Relaxed structures: Cd2AsCl

Films of Cd2AsCl with (11-20) faces were cut to different thicknesses. Each has the bulk's composition, and bare surfaces. Indices refer to the conventional cell of the ordered crystal (P3m1). The in-plane lattice was held at the bulk's, and all atoms relaxed.

The (11-20) surface of Cd2AsCl (P3m1), 4.5 Å film, relaxed in PBE (GPAW):
8
Lattice="7.0529 0 0 0 7.7843 0 0 0 15.2471" pbc="T T F"
As 0.728 4.14 5.954
Cd 3.095 4.211 6.839
Cl 4.573 6.309 7.28
Cd 0.409 2.206 7.634
Cd 0.409 6.098 7.613
Cl 4.573 2.417 7.967
Cd 3.095 0.319 8.408
As 0.728 0.248 9.293

The (11-20) surface of Cd2AsCl (P3m1), 6.7 Å film, relaxed in PBE (GPAW):
12
Lattice="7.0529 0 0 0 7.7843 0 0 0 17.4942" pbc="T T F"
As 0.726 3.695 6.175
Cd 3.116 4.218 6.834
Cl 4.537 6.362 6.883
Cd 0.4 6.099 7.047
Cd 3.258 0.027 8.747
As 0.705 0.253 8.747
Cl 4.415 2.657 8.747
Cd 0.478 3.021 8.747
Cd 0.4 6.099 10.447
Cl 4.537 6.362 10.611
Cd 3.116 4.218 10.66
As 0.726 3.695 11.319

The (11-20) surface of Cd2AsCl (P3m1), 9.0 Å film, relaxed in PBE (GPAW):
16
Lattice="7.0529 0 0 0 7.7843 0 0 0 19.7414" pbc="T T F"
As 0.777 3.902 5.958
Cd 3.109 4.171 6.915
Cl 4.569 6.311 7.239
Cd 0.44 6.058 7.33
Cd 0.433 2.7 8.286
Cl 4.415 2.597 8.657
Cd 3.201 0.044 8.828
As 0.664 0.164 9.068
As 0.664 4.056 10.673
Cd 3.201 3.936 10.914
Cl 4.415 6.489 11.084
Cd 0.433 6.592 11.456
Cd 0.44 2.166 12.411
Cl 4.569 2.419 12.502
Cd 3.109 0.279 12.826
As 0.777 0.01 13.784
